Relaxed structures: Sn3Ge2SiN8

The amount of C in Sn3Ge2SiN8 was varied, by putting it in place of one N atom (site 8 of 8) in cells of 28 and 14 atoms. In each cell the atoms and the lattice relaxed.

Sn3Ge2SiN8 (Pm), relaxed in PBEsol (VASP):
{"group": "Pm", "cell": {"a": 8.362, "b": 3.214, "c": 8.421, "beta": 119.54}, "sites": [["Ge", "1a", 0.1784, 0, 0.4065], ["Ge", "1b", 0.407, 0.5, 0.2441], ["N", "1a", 0.3284, 0, 0.3002], ["N", "1a", 0.3416, 0, 0.6547], ["N", "1a", 0.6786, 0, 0.9894], ["N", "1a", 0.9816, 0, 0.6875], ["N", "1b", 0.0403, 0.5, 0.3372], ["N", "1b", 0.3337, 0.5, 0.0003], ["N", "1b", 0.6399, 0.5, 0.6981], ["N", "1b", 0.6558, 0.5, 0.331], ["Si", "1a", 0.579, 0, 0.7522], ["Sn", "1a", 0.256, 0, 0.8409], ["Sn", "1b", 0.7563, 0.5, 0.1551], ["Sn", "1b", 0.8232, 0.5, 0.6029]]}

C substituting for N (site 8 of 8) in Sn3Ge2SiN8 (Pm), 6.25% C, spin-polarized, relaxed in PBEsol (VASP):
28
Lattice="0 -6.4536 0 8.4357 0 0.1048 -4.1281 3.2268 7.2512" pbc="T T T"
N 2.705 -4.846 0.344
N 2.705 -1.608 0.344
Ge 2.714 -3.227 1.349
Ge 2.686 0 1.33
Sn 6.056 -3.227 1.943
Sn 6.056 0 1.931
N -1.365 -4.843 2.421
N 1.175 -3.227 2.405
N -1.365 -1.611 2.421
N 1.187 0 2.446
N 4.11 0 2.495
N 4.127 -3.227 2.552
Ge 0.382 -4.835 2.997
Ge 0.382 -1.618 2.997
Si 3.885 0 4.202
Si 3.958 -3.227 4.283
N 3.204 -1.613 4.676
N 3.204 1.613 4.676
N 0.08 -1.648 4.804
N 0.08 1.648 4.804
C 5.539 0 4.994
N 5.517 -3.227 5.06
Sn -1.826 -1.628 5.532
Sn -1.826 1.628 5.532
Sn 1.666 -1.616 6.038
Sn 1.666 1.616 6.038
N 1.858 -3.227 7.179
N 1.744 0 7.191

C substituting for N (site 8 of 8) in Sn3Ge2SiN8 (Pm), 12.5% C, spin-polarized, relaxed in PBEsol (VASP):
14
Lattice="0 3.2335 0 -4.0849 0 7.2399 8.4667 0 0.1724" pbc="T T T"
N 2.767 1.617 0.388
Ge 2.752 0 1.376
Sn 6.118 0 1.98
N -1.311 1.617 2.361
N 1.226 0 2.457
N 4.173 0 2.558
Ge 0.414 1.617 3.009
Si 3.933 0 4.267
N 3.204 1.617 4.689
N 0.102 1.617 4.819
C 5.562 0 5.116
Sn -1.799 1.617 5.581
Sn 1.681 1.617 6.071
N 1.849 0 7.214
